Relaxed structures: YAlCO

In YAlCO, every Al atom was replaced by Ga or In. Each began in the structure of YAlCO, and the atoms and the lattice relaxed within its symmetry.

YAlCO (R-3m), relaxed in optB86b-vdW (VASP):
{"group": "R-3m", "cell": {"a": 3.455, "c": 30.98}, "sites": [["Al", "6c", 0, 0, 0.2402], ["C", "6c", 0, 0, 0.1152], ["O", "6c", 0, 0, 0.2992], ["Y", "3a", 0, 0, 0], ["Y", "3b", 0, 0, 0.5]]}

YAlCO (R-3m), relaxed in SG4 (VASP):
{"group": "R-3m", "cell": {"a": 3.441, "c": 30.737}, "sites": [["Al", "6c", 0, 0, 0.2402], ["C", "6c", 0, 0, 0.1153], ["O", "6c", 0, 0, 0.2994], ["Y", "3a", 0, 0, 0], ["Y", "3b", 0, 0, 0.5]]}

YAlCO (R-3m), relaxed in HSE12 (our DFT code):
{"group": "R-3m", "cell": {"a": 3.448, "c": 30.805}, "sites": [["Al", "6c", 0, 0, 0.2406], ["C", "6c", 0, 0, 0.1148], ["O", "6c", 0, 0, 0.2994], ["Y", "3a", 0, 0, 0], ["Y", "3b", 0, 0, 0.5]]}

YAlCO (R-3m), relaxed in LDA (CP2K):
{"group": "R-3m", "cell": {"a": 3.412, "c": 30.44}, "sites": [["Al", "6c", 0, 0, 0.24], ["C", "6c", 0, 0, 0.1152], ["O", "6c", 0, 0, 0.2994], ["Y", "3a", 0, 0, 0], ["Y", "3b", 0, 0, 0.5]]}

YGaCO (R-3m), relaxed in HSE06 (our DFT code):
{"group": "R-3m", "cell": {"a": 3.468, "c": 31.308}, "sites": [["C", "6c", 0, 0, 0.1169], ["Ga", "6c", 0, 0, 0.2384], ["O", "6c", 0, 0, 0.2999], ["Y", "3a", 0, 0, 0], ["Y", "3b", 0, 0, 0.5]]}

YGaCO (R-3m), relaxed in SG4 (VASP):
{"group": "R-3m", "cell": {"a": 3.456, "c": 31.106}, "sites": [["C", "6c", 0, 0, 0.1172], ["Ga", "6c", 0, 0, 0.2378], ["O", "6c", 0, 0, 0.2998], ["Y", "3a", 0, 0, 0], ["Y", "3b", 0, 0, 0.5]]}

YGaCO (R-3m), relaxed in HSE12 (our DFT code):
{"group": "R-3m", "cell": {"a": 3.464, "c": 31.252}, "sites": [["C", "6c", 0, 0, 0.1168], ["Ga", "6c", 0, 0, 0.2385], ["O", "6c", 0, 0, 0.2998], ["Y", "3a", 0, 0, 0], ["Y", "3b", 0, 0, 0.5]]}

YGaCO (R-3m), relaxed in LDA (CP2K):
{"group": "R-3m", "cell": {"a": 3.432, "c": 30.843}, "sites": [["C", "6c", 0, 0, 0.1173], ["Ga", "6c", 0, 0, 0.2376], ["O", "6c", 0, 0, 0.2999], ["Y", "3a", 0, 0, 0], ["Y", "3b", 0, 0, 0.5]]}

YInCO (R-3m), relaxed in HSE06 (our DFT code):
{"group": "R-3m", "cell": {"a": 3.595, "c": 33.33}, "sites": [["C", "6c", 0, 0, 0.1219], ["In", "6c", 0, 0, 0.2383], ["O", "6c", 0, 0, 0.303], ["Y", "3a", 0, 0, 0], ["Y", "3b", 0, 0, 0.5]]}

YInCO (R-3m), relaxed in optB86b-vdW (VASP):
{"group": "R-3m", "cell": {"a": 3.604, "c": 33.422}, "sites": [["C", "6c", 0, 0, 0.1226], ["In", "6c", 0, 0, 0.2381], ["O", "6c", 0, 0, 0.3031], ["Y", "3a", 0, 0, 0], ["Y", "3b", 0, 0, 0.5]]}

YInCO (R-3m), relaxed in SG4 (VASP):
{"group": "R-3m", "cell": {"a": 3.584, "c": 33.13}, "sites": [["C", "6c", 0, 0, 0.1225], ["In", "6c", 0, 0, 0.238], ["O", "6c", 0, 0, 0.3031], ["Y", "3a", 0, 0, 0], ["Y", "3b", 0, 0, 0.5]]}

YInCO (R-3m), relaxed in HSE12 (our DFT code):
{"group": "R-3m", "cell": {"a": 3.59, "c": 33.262}, "sites": [["C", "6c", 0, 0, 0.1217], ["In", "6c", 0, 0, 0.2384], ["O", "6c", 0, 0, 0.3029], ["Y", "3a", 0, 0, 0], ["Y", "3b", 0, 0, 0.5]]}

YInCO (R-3m), relaxed in LDA (CP2K):
{"group": "R-3m", "cell": {"a": 3.557, "c": 32.812}, "sites": [["C", "6c", 0, 0, 0.1225], ["In", "6c", 0, 0, 0.2379], ["O", "6c", 0, 0, 0.3033], ["Y", "3a", 0, 0, 0], ["Y", "3b", 0, 0, 0.5]]}

YGaCO (R-3m), held on the lattice of YAlCO, relaxed in HSE06 (our DFT code):
{"group": "R-3m", "cell": {"a": 3.452, "c": 30.855}, "sites": [["C", "6c", 0, 0, 0.1168], ["Ga", "6c", 0, 0, 0.2384], ["O", "6c", 0, 0, 0.3], ["Y", "3a", 0, 0, 0], ["Y", "3b", 0, 0, 0.5]]}

YGaCO (R-3m), held on the lattice of YAlCO, relaxed in SG4 (VASP):
{"group": "R-3m", "cell": {"a": 3.441, "c": 30.737}, "sites": [["C", "6c", 0, 0, 0.1171], ["Ga", "6c", 0, 0, 0.2378], ["O", "6c", 0, 0, 0.2999], ["Y", "3a", 0, 0, 0], ["Y", "3b", 0, 0, 0.5]]}

YGaCO (R-3m), held on the lattice of YAlCO, relaxed in HSE12 (our DFT code):
{"group": "R-3m", "cell": {"a": 3.448, "c": 30.805}, "sites": [["C", "6c", 0, 0, 0.1167], ["Ga", "6c", 0, 0, 0.2384], ["O", "6c", 0, 0, 0.3], ["Y", "3a", 0, 0, 0], ["Y", "3b", 0, 0, 0.5]]}

YGaCO (R-3m), held on the lattice of YAlCO, relaxed in LDA (CP2K):
{"group": "R-3m", "cell": {"a": 3.412, "c": 30.439}, "sites": [["C", "6c", 0, 0, 0.1172], ["Ga", "6c", 0, 0, 0.2376], ["O", "6c", 0, 0, 0.3], ["Y", "3a", 0, 0, 0], ["Y", "3b", 0, 0, 0.5]]}
